Relaxed structures: HfZrSe4

One point defect at a time was put into HfZrSe4: Hf-on-Zr antisite; Zr interstitial; H interstitial. The perfect cell has 24 atoms. Its lattice was held, and the atoms relaxed.

A neutral Hf-on-Zr antisite in HfZrSe4 (P-3m1), 24-atom cell, relaxed in PBE+D3(BJ) (GPAW):
{"group": "P-3m1", "cell": {"a": 7.452, "c": 12.104}, "sites": [["Hf", "1a", 0, 0, 0], ["Hf", "1b", 0, 0, 0.5], ["Hf", "3e", 0, 0.5, 0], ["Se", "2d", "1/3", "2/3", 0.1309], ["Se", "2d", "1/3", "2/3", 0.6321], ["Se", "6i", 0.1658, 0.3315, 0.3683], ["Se", "6i", 0.1667, 0.3334, 0.8692], ["Zr", "3f", 0, 0.5, 0.5]]}

A neutral Zr interstitial in HfZrSe4 (P-3m1), 24-atom cell, relaxed in PBE+D3(BJ) (GPAW):
{"group": "P3m1", "cell": {"a": 7.452, "c": 12.104}, "sites": [["Hf", "1a", 0, 0, 0.0044], ["Hf", "3d", 0.5044, 0.0088, 0.0087], ["Se", "1b", "1/3", "2/3", 0.132], ["Se", "1b", "1/3", "2/3", 0.6288], ["Se", "1c", "2/3", "1/3", 0.366], ["Se", "1c", "2/3", "1/3", 0.8723], ["Se", "3d", 0.166, 0.332, 0.3608], ["Se", "3d", 0.1727, 0.3455, 0.8725], ["Se", "3d", 0.3313, 0.1656, 0.1375], ["Se", "3d", 0.3455, 0.1728, 0.6301], ["Zr", "1a", 0, 0, 0.4962], ["Zr", "1a", 0, 0, 0.7491], ["Zr", "3d", 0.0083, 0.5042, 0.4911]]}

A neutral H interstitial in HfZrSe4 (P-3m1), 24-atom cell, relaxed in PBE+D3(BJ) (GPAW):
25
Lattice="6.4532 3.7258 0 -6.4532 3.7258 0 0 0 12.1036" pbc="T T T"
Se 1.064 1.882 1.522
Se -2.16 3.744 1.52
Se 4.293 3.747 1.522
Se 1.066 5.609 1.515
Se -1.092 1.895 4.311
Se -4.323 3.766 4.354
Se 2.122 3.784 4.36
Se -1.094 5.628 4.355
Zr -0.042 0.082 5.907
Zr -3.213 1.924 5.929
Zr -0.052 3.745 5.929
Zr 3.204 1.91 5.962
Se 1.042 1.903 7.564
Se -2.173 3.773 7.57
Se 4.286 3.78 7.566
Se 1.137 5.484 7.701
H 0.312 6.804 7.912
Se -1.085 1.883 10.453
Se 2.146 3.736 10.465
Se -4.308 3.75 10.457
Se -1.092 5.606 10.458
Hf -0.011 0.022 12.04
Hf -3.237 1.882 12.039
Hf -0.009 3.746 12.039
Hf 3.217 1.881 12.051
